Relaxed structures from a DFT study of Si (Fd-3m) with Sn on 1.85% of the Si sites (9.2×10²⁰ cm⁻³); periodic array of neutral dopants, at the undoped r2SCAN lattice

They can include metastable forms, forms that only their symmetry keeps from distorting, and reference structures, such as a clean host or a free molecule. Many lattices were held, and may come from another functional.

A doped cell (SnSi53), relaxed in r2SCAN on the undoped crystal's lattice:
{"group": "F-43m", "cell": {"a": 16.333}, "sites": [["Si", "4c", 0.25, 0.25, 0.25], ["Si", "16e", 0.0834, 0.0834, 0.9166], ["Si", "16e", 0.0888, 0.0888, 0.5888], ["Si", "16e", 0.1667, 0.1667, 0.1667], ["Si", "16e", 0.1667, 0.1667, 0.8333], ["Si", "24f", 0, 0, 0.1665], ["Si", "24g", 0.0832, 0.25, 0.75], ["Si", "48h", 0, 0.1678, 0.6678], ["Si", "48h", 0.0832, 0.0832, 0.25], ["Sn", "4b", 0, 0, 0.5]]}
